Computed properties of SrCaNH (Imma)

SrCaNH was modelled from Sr2NF (Fd-3m) by replacing F by H, then replacing 50% of the Sr by Ca in an ordered pattern.

Method
Structure relaxed by r2SCAN in the program VASP. Relaxed separately: the hybrid HSE06 (VASP) and PBEsol (Quantum ESPRESSO).

Computing times, on virtual CPUs of a shared Intel Xeon server
Method | k-points | One run
r2SCAN (VASP) | 4×4×4 | not given
PBEsol (Quantum ESPRESSO) | 4×4×4 | 2 min on 6 CPUs
MS2 (VASP) | 4×4×4 | not given
DSH (VASP) | 2×2×2 | not given
HSE06 (VASP) | 2×2×2 | not given
One run is the wall time to compute the 16-atom cell from scratch, at fixed geometry with those k-points, plus any analysis of its bands, orbitals and charges, which differs between methods. One run of DSH (VASP) leaves out the run for its permittivity. Semilocal runs correct the energies, forces and stresses of HSE06 (VASP) for a coarse k-mesh, and a single run's time leaves them out.

The HSE06 k-mesh is coarse, which can put its gap about 0.05 eV off.

Structure
The crystal is orthorhombic (Imma). Its primitive cell in fractional coordinates:
a, b, c = 7.406, 7.482, 7.406 Å; α, β, γ = 59.66°, 59.45°, 59.66°
N 0.625 0.625 0.625
N 0.125 0.625 0.625
N 0.625 0.625 0.125
N 0.625 0.125 0.625
H 0.125 0.125 0.125
H 0.625 0.125 0.125
H 0.125 0.125 0.625
H 0.125 0.625 0.125
Ca 0.8557 0.8594 0.8557
Ca 0.3943 0.3906 0.3943
Ca 0.3943 0.8207 0.3943
Ca 0.8557 0.4293 0.8557
Sr 0.8591 0.3785 0.3838
Sr 0.3909 0.8715 0.8662
Sr 0.8662 0.8715 0.3909
Sr 0.3838 0.3785 0.8591

Properties
Property | r2SCAN | HSE06 | PBEsol
Band gap (eV) | 1.66 | 2.29 | 1.35
Formation energy (eV/atom) | −0.848 | −0.698 | −0.787
Volume per atom (Å³) | 17.97 | 17.95 | 17.38
Bulk modulus (GPa) | 52 | n/a | 53

In r2SCAN the gap is direct; the valence edge is mainly N p; the conduction edge is mainly Sr d and Ca d. Local-orbital LDA in the program SIESTA disagrees on the formation energy, giving −1.129 eV/atom.

Stability
At 0 K, PBEsol in the program VASP finds no imaginary vibration at the zone centre. Its r2SCAN energy of mixing from Sr2NH and Ca2NH in the Fd-3m structure is +21 meV/atom.